Ba3MgZn2B3O9F3 (R3)

Ba3MgZn2B3O9F3 was built from BaZnBO3F (P-6) by replacing 33.3% of the Zn by Mg in an ordered pattern.

How was it computed?
We optimised the atoms and lattice with plane-wave PBE in GPAW, keeping the symmetry. We then ran the hybrid r2SCAN0 (VASP) on the result. For comparison we relaxed it with LDA+U (VASP; U = 7.5 eV on Zn d).

Computing times, on virtual CPUs of a shared server
Method | k-points | One run
PBE (GPAW) | 3×3×3 | 4.3 min on 6 CPUs
LDA+U (VASP) | 3×3×3 | not given
rSCAN (Quantum ESPRESSO) | 3×3×3 | not given
r2SCAN0 (VASP) | 2×2×2 | not given
One run is the wall time to compute the 21-atom cell from scratch, at fixed geometry with those k-points, plus any analysis of its bands, orbitals and charges, which differs between methods.

In PBE, the valence edge lies off the points of symmetry and was only roughly located, which at times puts the hole mass 10% or more off.

Where are the atoms?
data_Ba3MgZn2B3O9F3
_symmetry_space_group_name_H-M 'R3'
_symmetry_Int_Tables_number 146
_cell_length_a 8.899
_cell_length_b 8.899
_cell_length_c 12.881
_cell_angle_alpha 90
_cell_angle_beta 90
_cell_angle_gamma 120
loop_
_atom_site_label
_atom_site_fract_x
_atom_site_fract_y
_atom_site_fract_z
B1 0.3362 0.333 0
O1 0.1555 0.2575 0.3331
O2 0.0793 0.563 0.3303
O3 0.1556 0.2537 0.0035
F1 0 0 0.176
F2 0 0 0.4908
F3 0 0 0.8335
Mg1 0 0 0.3336
Zn1 0 0 0.6636
Zn2 0 0 0.0024
Ba1 0.3356 0.0031 0.1665

What does the calculation predict?
Property | Method and value
Band gap (eV) | PBE gives 3.81, r2SCAN0 gives 6.46, LDA+U gives 4.06
Formation energy (eV/atom) | PBE gives −2.687
Volume per atom (Å³) | PBE gives 14.02, LDA+U gives 12.79
Harmonic-mean electron mass (m_e) | PBE gives 0.494
Harmonic-mean hole mass (m_e) | PBE gives 2.15

In PBE the gap is indirect; the valence edge is mainly O p.

What is known of its stability?
At 0 K, the machine-learned potential SevenNet-l3i5 finds no imaginary vibration at the zone centre.